V3Ga2 (P4/mbm)

The starting structure is a calculated one from the Alexandria database (agm002191856).

r2SCAN: meta-GGA DFT (our DFT code), gave the structure
HSE06: hybrid DFT (our DFT code), at the r2SCAN geometry
PBEsol: plane-wave DFT (our DFT code), relaxed for itself
PET-OMat-S: machine-learned potential, relaxed for itself

Computing times, on virtual CPUs of a shared AMD EPYC server
Method | k-points | One run
r2SCAN (our DFT code) | 5×5×10 | 34 s on 1 CPU
r2SCAN (VASP) | 5×5×10 | not given
PBEsol (our DFT code) | 5×5×10 | 30 s on 1 CPU
r2SCAN+SOC (our DFT code) | 5×5×10 | 44 s on 2 CPUs
HSE06 (our DFT code) | 5×5×10 | 50 s on 6 CPUs
HISS (our DFT code) | 5×5×10 | 61 s on 6 CPUs
PET-OMat-S | n/a | under 1 s on 1 CPU
One run is the wall time to compute the 10-atom cell from scratch, at fixed geometry with those k-points, plus any analysis of its bands, orbitals and charges, which differs between methods.

HSE06 tends to make a metal's bands too wide and its moments too large, so a GGA is often nearer to measurement. The density of states is a broadened average over interpolated bands, and can be 20% or more from the value at the Fermi level itself.

The crystal is tetragonal (P4/mbm). Its primitive cell in fractional coordinates:
a, b, c = 6.545, 6.545, 3.262 Å; α, β, γ = 90°, 90°, 90°
V 0 0 0
V 0.5 0.5 0
V 0.1729 0.6729 0.5
V 0.8271 0.3271 0.5
V 0.3271 0.1729 0.5
V 0.6729 0.8271 0.5
Ga 0.3697 0.8697 0
Ga 0.6303 0.1303 0
Ga 0.1303 0.3697 0
Ga 0.8697 0.6303 0

At 0 K, PBEsol finds almost no stiffness against one strain.

Property | r2SCAN | HSE06 | PBEsol | PET-OMat-S
Formation energy (eV/atom) | −0.179 | n/a | −0.155 | −0.115
Volume per atom (Å³) | 13.97 | n/a | 13.76 | 14.36
Bulk modulus (GPa) | n/a | n/a | n/a | 153
Density of states at E_F (states/eV per atom) | 0.50 | 0.39 | 0.53 | n/a
Highest phonon at Γ (cm⁻¹) | n/a | n/a | 372 | 352

It has no band gap in r2SCAN, and the states at the Fermi level are mainly V d. It has none in HSE06 or HISS either.